Crystal record: La2AgPb (Fm-3m)

La2AgPb was built from La2AgSi (Fm-3m) by replacing Si by Pb.

r2SCAN: meta-GGA DFT (our DFT code), gave the structure
HSE06: hybrid DFT (our DFT code), relaxed for itself
PBEsol: plane-wave DFT (our DFT code), relaxed for itself
PET-OMAD-S: machine-learned potential, relaxed for itself

Computing times, on virtual CPUs of a shared AMD EPYC server
Method | k-points | One run
r2SCAN (our DFT code) | 8×8×8 | 28 s on 1 CPU
r2SCAN (VASP) | 8×8×8 | not given
PBEsol (our DFT code) | 8×8×8 | 16 s on 1 CPU
r2SCAN+rVV10 (VASP) | 8×8×8 | not given
HSE06 (our DFT code) | 7×7×7 | 27 s on 4 CPUs
PET-OMAD-S | n/a | under 1 s on 1 CPU
One run is the wall time to compute the 4-atom cell from scratch, at fixed geometry with those k-points, plus any analysis of its bands, orbitals and charges, which differs between methods.

The Fermi velocity is from interpolated bands, which at times puts it 10 to 20% too low. HSE06 tends to make a metal's bands too wide and its moments too large, so a GGA is often nearer to measurement. The density of states is a broadened average over interpolated bands, and can be 20% or more from the value at the Fermi level itself.

Property | r2SCAN | HSE06 | PBEsol | PET-OMAD-S
Formation energy (eV/atom) | −0.542 | −0.556 | −0.443 | −0.504
Volume per atom (Å³) | 30.21 | 30.29 | 28.81 | 29.00
Bulk modulus (GPa) | 53 | 53 | 57 | n/a
Density of states at E_F (states/eV per atom) | 1.04 | 0.80 | 1.04 | n/a
Shear modulus (GPa) | 15 | 19 | 14 | n/a
Debye temperature from elasticity (K) | 146 | 164 | 141 | n/a
Highest phonon at Γ (cm⁻¹) | n/a | 115 | 113 | 96
Mean Fermi velocity (10⁵ m/s) | 2.3 | 2.8 | 2.4 | n/a

It has no band gap in r2SCAN, and the states at the Fermi level are mainly La d. It has none in HSE06 either.

At 0 K, PBEsol finds no imaginary vibration at the zone centre, though PET-OMAD-S finds almost no stiffness against one strain.

The crystal is cubic (Fm-3m). Its primitive cell in POSCAR format:
La2AgPb
1.0
0 3.9238 3.9238
3.9238 0 3.9238
3.9238 3.9238 0
Pb Ag La
1 1 2
Direct
0.5 0.5 0.5
0 0 0
0.25 0.25 0.25
0.75 0.75 0.75